Relaxed structures: CrFeRh14

One point defect at a time was put into CrFeRh14: Rh vacancy (site 2 of 5); Fe-on-Rh antisite (site 2 of 5); Rh vacancy (site 5 of 5). The perfect cell has 32 atoms. Its lattice was held, and the atoms relaxed.

A neutral Rh vacancy (site 2 of 5) in CrFeRh14 (P4/mmm), 32-atom cell, spin-polarized, relaxed in r2SCAN:
{"group": "I4/mmm", "cell": {"a": 7.59, "c": 15.136}, "sites": [["Cr", "4d", 0, 0.5, 0.25], ["Fe", "4e", 0, 0, 0.2513], ["Rh", "2a", 0, 0, 0], ["Rh", "4c", 0, 0.5, 0], ["Rh", "8f", 0.25, 0.25, 0.25], ["Rh", "8h", 0.2481, 0.2481, 0.5], ["Rh", "16n", 0, 0.2491, 0.3753], ["Rh", "16n", 0, 0.2504, 0.1267]]}

A neutral Rh vacancy (site 2 of 5) in CrFeRh14 (P4/mmm), 32-atom cell, spin-polarized, relaxed in PBEsol:
{"group": "I4/mmm", "cell": {"a": 7.529, "c": 14.986}, "sites": [["Cr", "4d", 0, 0.5, 0.25], ["Fe", "4e", 0, 0, 0.2515], ["Rh", "2a", 0, 0, 0], ["Rh", "4c", 0, 0.5, 0], ["Rh", "8f", 0.25, 0.25, 0.25], ["Rh", "8h", 0.2484, 0.2484, 0.5], ["Rh", "16n", 0, 0.2503, 0.3738], ["Rh", "16n", 0, 0.2511, 0.1278]]}

A neutral Fe-on-Rh antisite (site 2 of 5) in CrFeRh14 (P4/mmm), 32-atom cell, spin-polarized, relaxed in r2SCAN:
{"group": "I4/mmm", "cell": {"a": 7.59, "c": 15.136}, "sites": [["Cr", "4d", 0, 0.5, 0.25], ["Fe", "2b", 0, 0, 0.5], ["Fe", "4e", 0, 0, 0.2509], ["Rh", "2a", 0, 0, 0], ["Rh", "4c", 0, 0.5, 0], ["Rh", "8f", 0.25, 0.25, 0.25], ["Rh", "8h", 0.2492, 0.2492, 0.5], ["Rh", "16n", 0, 0.2505, 0.1263], ["Rh", "16n", 0, 0.2505, 0.3745]]}

A neutral Fe-on-Rh antisite (site 2 of 5) in CrFeRh14 (P4/mmm), 32-atom cell, spin-polarized, relaxed in PBEsol:
{"group": "I4/mmm", "cell": {"a": 7.529, "c": 14.986}, "sites": [["Cr", "4d", 0, 0.5, 0.25], ["Fe", "2b", 0, 0, 0.5], ["Fe", "4e", 0, 0, 0.2503], ["Rh", "2a", 0, 0, 0], ["Rh", "4c", 0, 0.5, 0], ["Rh", "8f", 0.25, 0.25, 0.25], ["Rh", "8h", 0.2488, 0.2488, 0.5], ["Rh", "16n", 0, 0.2502, 0.3734], ["Rh", "16n", 0, 0.2513, 0.1275]]}

A neutral Rh vacancy (site 5 of 5) in CrFeRh14 (P4/mmm), 32-atom cell, spin-polarized, relaxed in r2SCAN (doubtful):
31
Lattice="-5.3666 5.3666 0 -5.3666 -5.3666 0 0 -5.3666 7.5678" pbc="T T T"
Cr -5.349 -5.349 0.04
Rh -5.356 -2.69 0.035
Fe -2.701 -2.701 0.042
Rh -8.056 0.01 0.035
Rh -6.704 -4.023 1.877
Rh -9.39 -1.338 1.877
Rh -6.707 -1.34 1.878
Rh -4.029 -1.34 1.886
Rh -1.339 -1.339 1.884
Rh -6.707 1.338 1.886
Rh -4.023 1.343 1.865
Rh -5.344 -5.344 3.747
Rh -2.709 -2.709 3.74
Rh -5.374 -8.04 3.803
Rh -8.04 -5.374 3.803
Rh -2.699 -5.35 3.757
Rh -8.052 -2.685 3.797
Rh -5.35 -2.699 3.757
Rh -5.363 0.004 3.791
Rh -6.705 -6.705 5.705
Rh -4.022 -6.706 5.693
Rh -9.393 -4.026 5.708
Rh -6.706 -4.022 5.693
Rh -4.026 -4.026 5.673
Rh -1.341 -4.028 5.694
Rh -6.712 -1.346 5.67
Rh -4.028 -1.341 5.694
Cr -5.37 -5.37 7.538
Rh -2.676 -5.375 7.555
Rh -5.375 -2.676 7.555
Fe -2.689 -2.689 7.55

A neutral Rh vacancy (site 5 of 5) in CrFeRh14 (P4/mmm), 32-atom cell, spin-polarized, relaxed in PBEsol:
31
Lattice="-5.3238 5.3238 0 -5.3238 -5.3238 0 0 -5.3238 7.4929" pbc="T T T"
Rh -5.292 -2.691 0.039
Fe -2.677 -2.677 0.036
Rh -8.015 0.031 0.039
Cr -0.006 -0.006 0.004
Rh -6.63 -4 1.842
Rh -9.324 -1.307 1.842
Rh -6.65 -1.326 1.832
Rh -1.325 -1.325 1.846
Rh -3.995 1.329 1.83
Rh -3.999 -1.324 1.855
Rh -6.648 1.325 1.855
Rh -5.303 -5.303 3.717
Rh -2.673 -5.312 3.721
Rh -7.989 -2.665 3.749
Rh -5.312 -2.673 3.721
Rh -2.69 -2.69 3.701
Rh -5.333 -7.973 3.763
Rh -7.973 -5.333 3.763
Rh -5.318 0.005 3.751
Rh -3.998 -3.998 5.635
Rh -6.648 -1.324 5.644
Rh -3.997 -6.652 5.656
Rh -6.649 -6.649 5.676
Rh -9.321 -3.997 5.66
Rh -6.652 -3.997 5.656
Rh -1.329 -3.994 5.655
Rh -3.994 -1.329 5.655
Cr -5.325 -5.325 7.46
Rh -2.662 -5.33 7.481
Rh -5.33 -2.662 7.481
Fe -2.66 -2.66 7.483
